Relaxed structures: In2AlAs3

Films of In2AlAs3 with (10-10) faces were cut to different thicknesses. Each has the bulk's composition, and bare surfaces. Indices refer to the conventional cell of the ordered crystal (P-3m1). On the cubic axes of the simpler crystal in which Al and In aren't told apart, (10-10) is of the type {211}. The in-plane lattice was held at the bulk's, and all atoms relaxed.

The (10-10) surface of In2AlAs3 (P-3m1), 6.8 Å film, relaxed in PBEsol:
12
Lattice="3.9131 0 0 0 9.5371 0 0 0 18.6483" pbc="T T F"
In 0 7.851 5.786
As 0 3.368 6.84
As 1.957 8.908 7.683
As 0 5.843 7.947
Al 1.957 4.166 8.227
In 0 1.149 8.356
In 1.957 8.388 10.292
Al 0 5.371 10.422
As 1.957 3.694 10.701
As 0 0.629 10.965
As 1.957 6.169 11.809
In 1.957 1.686 12.862

The (10-10) surface of In2AlAs3 (P-3m1), 10.2 Å film, relaxed in PBEsol:
18
Lattice="3.9131 0 0 0 9.5371 0 0 0 22.0372" pbc="T T F"
In 0 7.867 6.315
As 0 3.852 6.836
As 1.957 0.176 7.36
Al 1.957 4.334 8.297
As 0 5.941 8.57
In 0 1.667 8.672
In 1.957 8.26 9.585
As 1.957 3.16 10.443
As 0 0 11.019
Al 0 4.769 11.019
As 1.957 6.378 11.594
In 1.957 1.277 12.453
In 0 7.87 13.365
As 0 3.597 13.468
Al 1.957 5.203 13.74
As 1.957 9.361 14.677
As 0 5.685 15.201
In 0 1.67 15.722

The (10-10) surface of In2AlAs3 (P-3m1), 13.6 Å film, relaxed in PBEsol:
24
Lattice="3.9131 0 0 0 9.5371 0 0 0 25.4262" pbc="T T F"
In 0 8.022 5.801
As 0 3.664 6.491
As 1.957 9.452 7.451
Al 1.957 4.281 7.935
As 0 5.909 7.898
In 0 1.605 8.415
In 1.957 8.325 9.826
As 1.957 3.306 10.175
Al 0 4.995 10.349
As 0 0.34 10.924
As 1.957 6.285 11.517
In 1.957 1.663 12.472
In 0 7.874 12.954
As 0 3.252 13.91
As 1.957 9.197 14.502
Al 1.957 4.542 15.078
As 0 6.231 15.251
In 0 1.212 15.6
In 1.957 7.932 17.011
As 1.957 3.628 17.529
Al 0 5.256 17.491
As 0 0.085 17.975
As 1.957 5.874 18.935
In 1.957 1.515 19.625

The (10-10) surface of In2AlAs3 (P-3m1), 16.9 Å film, relaxed in PBEsol:
30
Lattice="3.9131 0 0 0 9.5371 0 0 0 28.8151" pbc="T T F"
In 0 7.965 6.497
As 0 4.024 6.705
As 1.957 0.166 7.437
Al 1.957 4.544 8.091
In 0 1.804 8.537
As 0 6.072 8.657
In 1.957 8.152 9.722
As 1.957 3.289 10.157
As 0 0.051 10.937
Al 0 4.744 11.088
As 1.957 6.254 11.9
In 1.957 1.598 12.243
In 0 7.928 13.169
As 0 3.386 13.395
As 1.957 0 14.408
Al 1.957 4.769 14.408
As 0 6.152 15.42
In 0 1.609 15.646
In 1.957 7.939 16.572
As 1.957 3.283 16.915
Al 0 4.794 17.728
As 0 9.486 17.878
As 1.957 6.248 18.658
In 1.957 1.385 19.093
As 0 3.466 20.158
In 0 7.733 20.278
Al 1.957 4.993 20.724
As 1.957 9.371 21.378
As 0 5.513 22.111
In 0 1.572 22.318
